K2Pb2PSb (P3m1)

K2Pb2PSb was derived from K2Sn2PSb (P3m1; itself made from NaSnSb by substitution) by replacing Sn by Pb.

We optimised the atoms and lattice with plane-wave PBE in VASP, keeping the symmetry. We then ran r2SCAN (GPAW) and the hybrid HSE06 (VASP) on the result. For comparison we relaxed it with the machine-learned potential PET-MAD-S 1.6.

Computing times, on virtual CPUs of a shared server
Method | k-points | One run
PBE (VASP) | 7×7×2 | not given
r2SCAN (GPAW) | 7×7×2 | 11 min on 2 CPUs
HSE06 (VASP) | 4×4×1 | not given
G0W0@PBE (ABINIT) | 3×3×1 | not given
PET-MAD-S 1.6 | n/a | under 1 s on 1 CPU
One run is the wall time to compute the 6-atom cell from scratch, at fixed geometry with those k-points, plus any analysis of its bands, orbitals and charges, which differs between methods.

The HSE06 k-mesh misses a band edge, which was reached by a step of 0.22 eV along the PBE bands. Spin-orbit coupling is left out of the properties listed below, though the crystal holds Pb. The formation energy's elemental references include orthorhombic P.

data_K2Pb2PSb
_symmetry_space_group_name_H-M 'P3m1'
_symmetry_Int_Tables_number 156
_cell_length_a 4.436
_cell_length_b 4.436
_cell_length_c 12.704
_cell_angle_alpha 90
_cell_angle_beta 90
_cell_angle_gamma 120
loop_
_atom_site_label
_atom_site_fract_x
_atom_site_fract_y
_atom_site_fract_z
P1 0.6667 0.3333 0.1839
K1 0.3333 0.6667 0.0257
K2 0.6667 0.3333 0.496
Pb1 0 0 0.2803
Pb2 0 0 0.8017
Sb1 0.3333 0.6667 0.6815

At 0 K, PBE finds no imaginary vibration at the zone centre.

Property | Method and value
Band gap (eV) | PBE gives 0.31, r2SCAN gives 0.44, HSE06 gives 0.58
Formation energy (eV/atom) | PBE gives −0.276, PET-MAD-S 1.6 gives −0.427
Volume per atom (Å³) | PBE gives 36.07, PET-MAD-S 1.6 gives 34.49
Bulk modulus (GPa) | PBE gives 19, PET-MAD-S 1.6 gives 24
Harmonic-mean electron mass (m_e) | PBE gives 0.274
Harmonic-mean hole mass (m_e) | PBE gives 0.24

In PBE the gap is direct; the valence edge is mainly Sb p and Pb p.